Relaxed structures: Si2CGe

One point defect at a time was put into Si2CGe: Si vacancy (site 2 of 4); Ge-on-Si antisite (site 3 of 4); Ge vacancy (site 2 of 2). The perfect cell has 32 atoms. Its lattice was held, and the atoms relaxed.

A neutral Si vacancy (site 2 of 4) in Si2CGe (Pmc21), 32-atom cell, relaxed in r2SCAN (doubtful: the result may have an error that comes from the set-up or the analysis):
31
Lattice="6.9073 0 0 3.4537 -6.0911 0 -3.4537 0 -11.4276" pbc="T T T"
Ge 3.454 -6.075 -11.393
C -1.674 -3.084 -11.373
C 1.674 -3.084 -11.373
Ge 3.454 -0.031 -11.421
Si 1.66 -3.086 -9.414
Si 5.247 -3.086 -9.414
Si 0 -0.41 -9.055
Si 3.454 -0.427 -9.086
C -1.709 -1.349 -8.58
C 1.709 -1.349 -8.58
Ge 3.454 -4.229 -8.548
Ge 0 -4.359 -8.18
Si 1.746 -1.373 -6.597
Si 5.161 -1.373 -6.597
Si 3.454 -3.804 -6.276
Ge 6.907 -5.735 -6.019
C 1.95 -2.925 -5.669
C 4.957 -2.925 -5.669
Ge 0 -0.001 -5.703
Si 1.756 -3.08 -3.859
Si 5.151 -3.08 -3.859
Si 6.907 -5.602 -3.511
Si 3.454 -5.734 -3.353
C 5.162 -4.782 -2.881
C 8.653 -4.782 -2.881
Ge 3.454 -1.826 -2.881
Ge 6.907 -1.936 -2.837
Si 5.17 -4.778 -0.88
Si 8.645 -4.778 -0.88
Si 3.454 -2.23 -0.585
Si 6.907 -2.307 -0.523

A neutral Si vacancy (site 2 of 4) in Si2CGe (Pmc21), 32-atom cell, relaxed in PBEsol (doubtful: the result may have an error that comes from the set-up or the analysis):
31
Lattice="6.8183 0 0 3.4092 -6.1285 0 -3.4092 0 -11.3945" pbc="T T T"
Ge 3.409 -6.116 -11.353
Ge 3.409 -0.03 -11.382
C -1.653 -3.091 -11.344
C 1.653 -3.091 -11.344
Si 1.62 -3.105 -9.401
Si 5.198 -3.105 -9.401
Si 0 -0.445 -9.011
Si 3.409 -0.449 -9.036
C -1.691 -1.378 -8.555
C 1.691 -1.378 -8.555
Ge 3.409 -4.286 -8.536
Ge 6.818 -4.402 -8.116
Si 1.728 -1.414 -6.585
Si 5.091 -1.414 -6.585
Si 3.409 -3.833 -6.263
Ge 6.818 -5.76 -5.98
C 1.881 -2.982 -5.676
C 4.938 -2.982 -5.676
Ge 0 -0.002 -5.686
Si 1.72 -3.096 -3.862
Si 5.098 -3.096 -3.862
Si 6.818 -5.609 -3.484
Si 3.409 -5.735 -3.324
C 5.099 -4.782 -2.869
C 8.537 -4.782 -2.869
Ge 3.409 -1.811 -2.886
Ge 6.818 -1.909 -2.816
Si 5.106 -4.772 -0.89
Si 8.531 -4.772 -0.89
Si 3.409 -2.246 -0.592
Si 6.818 -2.326 -0.507

A neutral Ge-on-Si antisite (site 3 of 4) in Si2CGe (Pmc21), 32-atom cell, relaxed in r2SCAN:
32
Lattice="6.9073 0 0 3.4537 -6.0911 0 -3.4537 0 -11.4276" pbc="T T T"
Ge 3.454 -6.069 -11.415
Ge 6.907 -6.084 -11.393
C -1.726 -3.023 -11.417
C 1.726 -3.023 -11.417
Si 1.726 -2.962 -9.501
Si 5.181 -2.962 -9.501
Si 0 -0.339 -9.068
Si 3.454 -0.345 -9.052
Ge 0 -4.148 -8.593
Ge 3.454 -4.148 -8.586
C -1.72 -1.254 -8.562
C 1.72 -1.254 -8.562
Si 1.716 -1.325 -6.568
Si 5.191 -1.325 -6.568
Si 3.454 -3.847 -6.303
Si 6.907 -3.838 -6.312
Ge 3.454 -0.011 -5.757
C 1.726 -3.065 -5.708
C 5.181 -3.065 -5.708
Ge 0 -0.01 -5.682
Si 1.726 -3.13 -3.788
Si 5.181 -3.13 -3.788
Ge 6.907 -5.785 -3.369
Si 3.454 -5.745 -3.337
Ge 3.454 -1.989 -2.855
Ge 6.907 -1.943 -2.869
C 5.124 -4.813 -2.827
C 8.69 -4.813 -2.827
Si 5.168 -4.761 -0.842
Si 8.646 -4.761 -0.842
Si 3.454 -2.241 -0.575
Si 6.907 -2.246 -0.586

A neutral Ge-on-Si antisite (site 3 of 4) in Si2CGe (Pmc21), 32-atom cell, relaxed in PBEsol:
32
Lattice="6.8183 0 0 3.4092 -6.1285 0 -3.4092 0 -11.3945" pbc="T T T"
Ge 3.409 -6.108 -11.379
Ge 6.818 -6.126 -11.351
C -1.705 -3.031 -11.387
C 1.705 -3.031 -11.387
Si 1.706 -2.99 -9.485
Si 5.112 -2.99 -9.485
Si 0 -0.391 -9.024
Si 3.409 -0.395 -8.998
Ge 0 -4.224 -8.571
Ge 3.409 -4.227 -8.56
C -1.697 -1.303 -8.534
C 1.697 -1.303 -8.534
Si 1.69 -1.373 -6.561
Si 5.128 -1.373 -6.561
Si 3.409 -3.863 -6.282
Si 6.818 -3.854 -6.295
C 1.703 -3.092 -5.695
C 5.115 -3.092 -5.695
Ge 0 -0.002 -5.663
Ge 3.409 -0.006 -5.747
Si 1.701 -3.139 -3.788
Si 5.118 -3.139 -3.788
Ge 6.818 -5.785 -3.343
Si 3.409 -5.733 -3.31
Ge 6.818 -1.902 -2.859
C 5.063 -4.803 -2.816
C 8.574 -4.803 -2.816
Ge 3.409 -1.962 -2.845
Si 5.098 -4.749 -0.852
Si 8.539 -4.749 -0.852
Si 3.409 -2.258 -0.568
Si 6.818 -2.263 -0.581

A neutral Ge vacancy (site 2 of 2) in Si2CGe (Pmc21), 32-atom cell, relaxed in r2SCAN:
31
Lattice="6.9073 0 0 3.4537 -6.0911 0 -3.4537 0 -11.4276" pbc="T T T"
Ge 3.454 -6.078 -11.405
Ge 0 -6.03 -11.383
Si 1.787 -3.057 -9.485
Si 5.12 -3.057 -9.485
Si 0 -0.424 -9.067
Si 3.454 -0.417 -9.029
Ge 0 -4.21 -8.591
C -1.728 -1.354 -8.582
C 1.728 -1.354 -8.582
Ge 3.454 -4.312 -8.328
Si 1.478 -1.434 -6.6
Si 5.43 -1.434 -6.6
Si 6.907 -3.937 -6.272
Si 3.454 -4.028 -5.923
C 1.694 -3.124 -5.671
C 5.214 -3.124 -5.671
Ge 3.454 -0.125 -5.732
Si 1.661 -3.008 -3.776
Si 5.246 -3.008 -3.776
Si 3.454 -5.381 -3.642
Si 6.907 -5.678 -3.378
Ge 6.907 -1.631 -3.013
C 5.226 -4.717 -2.866
C 8.589 -4.717 -2.866
Ge 3.454 -1.878 -2.865
Si 5.195 -4.742 -0.892
Si 8.62 -4.742 -0.892
Si 6.907 -2.15 -0.677
Si 3.454 -2.251 -0.567
C 5.232 -3.028 -0.009
C 8.583 -3.028 -0.009

A neutral Ge vacancy (site 2 of 2) in Si2CGe (Pmc21), 32-atom cell, relaxed in PBEsol:
31
Lattice="6.8183 0 0 3.4092 -6.1285 0 -3.4092 0 -11.3945" pbc="T T T"
Ge 3.409 -6.121 -11.381
Ge 0 -6.073 -11.321
Si 1.779 -3.078 -9.472
Si 5.039 -3.078 -9.472
Si 0 -0.467 -9.04
Si 3.409 -0.466 -8.956
Ge 0 -4.276 -8.566
C -1.698 -1.392 -8.55
C 1.698 -1.392 -8.55
Ge 3.409 -4.386 -8.276
Si 1.404 -1.452 -6.574
Si 5.414 -1.452 -6.574
Si 6.818 -3.969 -6.246
Si 3.409 -4.05 -5.883
C 1.67 -3.145 -5.66
C 5.148 -3.145 -5.66
Ge 3.409 -0.148 -5.739
Si 1.632 -3.02 -3.777
Si 5.186 -3.02 -3.777
Si 3.409 -5.369 -3.652
Si 6.818 -5.67 -3.377
Ge 0 -1.584 -2.995
C 5.154 -4.717 -2.864
C 8.483 -4.717 -2.864
Ge 3.409 -1.838 -2.853
Si 5.121 -4.748 -0.906
Si 8.515 -4.748 -0.906
Si 6.818 -2.166 -0.673
Si 3.409 -2.278 -0.558
C 5.166 -3.045 -0.016
C 8.471 -3.045 -0.016
